Relaxed structures: MgZn5O6

In MgZn5O6, one Zn atom in 15 (site 2 of 2) was replaced by Al or Ga. All runs used one cell of 36 atoms, in which the atoms and the lattice relaxed.

Al substituting for Zn (site 2 of 2) in MgZn5O6 (P31m), 1 in 15, relaxed in PBE (VASP):
{"group": "R3", "cell": {"a": 9.849, "c": 15.872}, "sites": [["Al", "3a", 0, 0, 0.9997], ["Mg", "9b", 0.0001, 0.6669, 0.0005], ["O", "3a", 0, 0, 0.1142], ["O", "3a", 0, 0, 0.4604], ["O", "3a", 0, 0, 0.7932], ["O", "9b", 0.001, 0.6676, 0.7927], ["O", "9b", 0.0011, 0.3334, 0.7936], ["O", "9b", 0.0981, 0.8957, 0.9646], ["O", "9b", 0.1089, 0.5563, 0.2939], ["O", "9b", 0.11, 0.8877, 0.2927], ["Zn", "3a", 0, 0, 0.3343], ["Zn", "3a", 0, 0, 0.6655], ["Zn", "9b", 0.0015, 0.3348, 0.3333], ["Zn", "9b", 0.1103, 0.8891, 0.8331], ["Zn", "9b", 0.1109, 0.5555, 0.8331], ["Zn", "9b", 0.1109, 0.8888, 0.5007]]}

Ga substituting for Zn (site 2 of 2) in MgZn5O6 (P31m), 1 in 15, relaxed in PBE (VASP):
{"group": "R3", "cell": {"a": 9.875, "c": 15.915}, "sites": [["Ga", "3a", 0, 0, 0.9995], ["Mg", "9b", 0.0013, 0.6677, 0.334], ["O", "3a", 0, 0, 0.1197], ["O", "3a", 0, 0, 0.4604], ["O", "3a", 0, 0, 0.7935], ["O", "9b", 0.0003, 0.6669, 0.7925], ["O", "9b", 0.0004, 0.3333, 0.7934], ["O", "9b", 0.1036, 0.8915, 0.9625], ["O", "9b", 0.1093, 0.5565, 0.2941], ["O", "9b", 0.1099, 0.8876, 0.2931], ["Zn", "3a", 0, 0, 0.3342], ["Zn", "3a", 0, 0, 0.6657], ["Zn", "9b", 0.0028, 0.3349, 0.3334], ["Zn", "9b", 0.109, 0.5546, 0.8338], ["Zn", "9b", 0.1108, 0.8887, 0.832], ["Zn", "9b", 0.1108, 0.8889, 0.5009]]}
